CaLu2Ni2In7 (R-3m)

The starting structure is that of Ca3Cu2Al7 (R-3m), with Cu replaced by Ni, the Ca on one of its sites replaced by Lu, and Al replaced by In.

Method
VASP relaxed the atoms and the lattice in PBE, with PBE PAW potentials (Ca_pv, Ni_pv, In_d, Lu_3), a 520 eV cutoff, Gaussian smearing of 0.1 eV and 5×5×5 k-points along the computed cell's own vectors. The spins are collinear and spin–orbit coupling is left out, so no moment has an orbital part. An atom's moment is the part within a sphere round it, so the atoms' moments needn't add up to the cell's.

Computing times, on virtual CPUs of a shared Intel Xeon server
Method | k-points | Work | Runs | Total CPU time
PBE (VASP) | 5×5×5 | 1 cell of 12 atoms, relaxed | 6 | 13 h
A total includes any relaxation, mostly from another method's geometry, and further runs for band edges, spin states, other properties or references, whose cells and meshes can differ.

The PBE formation energy is against the pure elements, each relaxed by the same method, and has no fitted corrections. In a test on known compounds, such values lay typically 0.05 eV per atom from measured enthalpies, and over 0.18 in one case of ten. It doesn't show whether the crystal is stable against other compounds.

Structure
The crystal is trigonal, R-3m (No. 166, hexagonal axes), with a = 5.983 Å, c = 26.678 Å. These and the sites are of the conventional cell, and the computed one has 12 atoms.

Element | Site | Position | Spin moment in PBE (μB)
Ca | 3a | 0, 0, 0 | 0.00
Ni | 6c | 0, 0, 0.3357 | 0.00
In | 3b | 0, 0, 1/2 | 0.00
In | 18h | 0.5037, 0.0074, 0.0750 | 0.00
Lu | 6c | 0, 0, 0.1458 | 0.00

Results
Property | Method and value
Net spin moment of the 12-atom cell | PBE gives 0.00 μB
Formation energy | PBE gives −0.219 eV/atom
Volume | PBE gives 22.98 Å³ per atom

In PBE the state given has no atom with a moment of 0.1 μB or more, and no gap or one of under 0.1 eV. Its spins started with sizes of 1.5 μB on Ni. The crystal was first relaxed from a start with parallel spins, and two other patterns of signs were then tried at that geometry. Both ended with much the same moments as the first. An order that wasn't tried may lie lower. The relaxation kept the symmetry of the atoms and their starting spins. Any distortions of under 0.02 Å were then averaged out.